Relaxed structures: Mn3Pd4Zn

In Mn3Pd4Zn, one Zn atom in 4 was replaced by Ga or In. All runs used one cell of 32 atoms, in which the atoms and the lattice relaxed.

Mn3Pd4Zn (I4/mmm), spin-polarized, relaxed in r2SCAN:
{"group": "I4/mmm", "cell": {"a": 4.088, "c": 14.008}, "sites": [["Mn", "2a", 0, 0, 0], ["Mn", "4e", 0, 0, 0.251], ["Pd", "8g", 0, 0.5, 0.1228], ["Zn", "2b", 0, 0, 0.5]]}

Mn3Pd4Zn (I4/mmm), spin-polarized, relaxed in PBEsol:
{"group": "I4/mmm", "cell": {"a": 3.966, "c": 14.192}, "sites": [["Mn", "2a", 0, 0, 0], ["Mn", "4e", 0, 0, 0.251], ["Pd", "8g", 0, 0.5, 0.1244], ["Zn", "2b", 0, 0, 0.5]]}

Ga substituting for Zn in Mn3Pd4Zn (I4/mmm), 1 in 4, spin-polarized, relaxed in r2SCAN:
{"group": "I4/mmm", "cell": {"a": 5.766, "c": 28.199}, "sites": [["Ga", "2a", 0, 0, 0], ["Mn", "4c", 0, 0.5, 0], ["Mn", "4e", 0, 0, 0.1251], ["Mn", "4e", 0, 0, 0.2499], ["Mn", "4e", 0, 0, 0.3753], ["Mn", "8g", 0, 0.5, 0.1258], ["Pd", "16m", 0.2495, 0.2495, 0.0613], ["Pd", "16m", 0.2498, 0.2498, 0.3114], ["Zn", "2b", 0, 0, 0.5], ["Zn", "4d", 0, 0.5, 0.25]]}

Ga substituting for Zn in Mn3Pd4Zn (I4/mmm), 1 in 4, spin-polarized, relaxed in PBEsol:
{"group": "I4/mmm", "cell": {"a": 5.602, "c": 28.482}, "sites": [["Ga", "2a", 0, 0, 0], ["Mn", "4c", 0, 0.5, 0], ["Mn", "4e", 0, 0, 0.1249], ["Mn", "4e", 0, 0, 0.2499], ["Mn", "4e", 0, 0, 0.3753], ["Mn", "8g", 0, 0.5, 0.1257], ["Pd", "16m", 0.2498, 0.2498, 0.0621], ["Pd", "16m", 0.2499, 0.2499, 0.3122], ["Zn", "2b", 0, 0, 0.5], ["Zn", "4d", 0, 0.5, 0.25]]}

In substituting for Zn in Mn3Pd4Zn (I4/mmm), 1 in 4, spin-polarized, relaxed in r2SCAN:
{"group": "I4/mmm", "cell": {"a": 5.799, "c": 28.274}, "sites": [["In", "2a", 0, 0, 0], ["Mn", "4c", 0, 0.5, 0], ["Mn", "4e", 0, 0, 0.1253], ["Mn", "4e", 0, 0, 0.2505], ["Mn", "4e", 0, 0, 0.3728], ["Mn", "8g", 0, 0.5, 0.1271], ["Pd", "16m", 0.2456, 0.2456, 0.4363], ["Pd", "16m", 0.2489, 0.2489, 0.1894], ["Zn", "2b", 0, 0, 0.5], ["Zn", "4d", 0, 0.5, 0.25]]}

In substituting for Zn in Mn3Pd4Zn (I4/mmm), 1 in 4, spin-polarized, relaxed in PBEsol:
{"group": "I4/mmm", "cell": {"a": 5.63, "c": 28.592}, "sites": [["In", "2a", 0, 0, 0], ["Mn", "4c", 0, 0.5, 0], ["Mn", "4e", 0, 0, 0.1255], ["Mn", "4e", 0, 0, 0.2502], ["Mn", "4e", 0, 0, 0.3732], ["Mn", "8g", 0, 0.5, 0.1271], ["Pd", "16m", 0.2464, 0.2464, 0.4356], ["Pd", "16m", 0.2494, 0.2494, 0.1886], ["Zn", "2b", 0, 0, 0.5], ["Zn", "4d", 0, 0.5, 0.25]]}
